Relaxed structures: Fe4Co3Pd

One point defect at a time was put into Fe4Co3Pd: Co vacancy; Co-on-Pd antisite. The perfect cell has 32 atoms. Its lattice was held, and the atoms relaxed.

A neutral Co vacancy in Fe4Co3Pd (Im-3m), 32-atom cell, spin-polarized, relaxed in LDA (Quantum ESPRESSO):
{"group": "I4/mmm", "cell": {"a": 7.988, "c": 11.297}, "sites": [["Co", "2b", 0, 0, 0.5], ["Co", "4d", 0, 0.5, 0.25], ["Co", "8f", 0.25, 0.25, 0.25], ["Co", "8h", 0.2451, 0.2451, 0.5], ["Fe", "16n", 0, 0.2377, 0.1178], ["Fe", "16n", 0, 0.2539, 0.3733], ["Pd", "4c", 0, 0.5, 0], ["Pd", "4e", 0, 0, 0.2565]]}

A neutral Co-on-Pd antisite in Fe4Co3Pd (Im-3m), 32-atom cell, spin-polarized, relaxed in LDA (Quantum ESPRESSO):
{"group": "Fm-3m", "cell": {"a": 11.297}, "sites": [["Co", "4a", 0, 0, 0], ["Co", "24d", 0, 0.25, 0.25], ["Co", "24e", 0, 0, 0.2522], ["Fe", "32f", 0.1207, 0.1207, 0.1207], ["Fe", "32f", 0.1258, 0.1258, 0.3742], ["Pd", "4b", 0, 0, 0.5], ["Pd", "8c", 0.25, 0.25, 0.25]]}
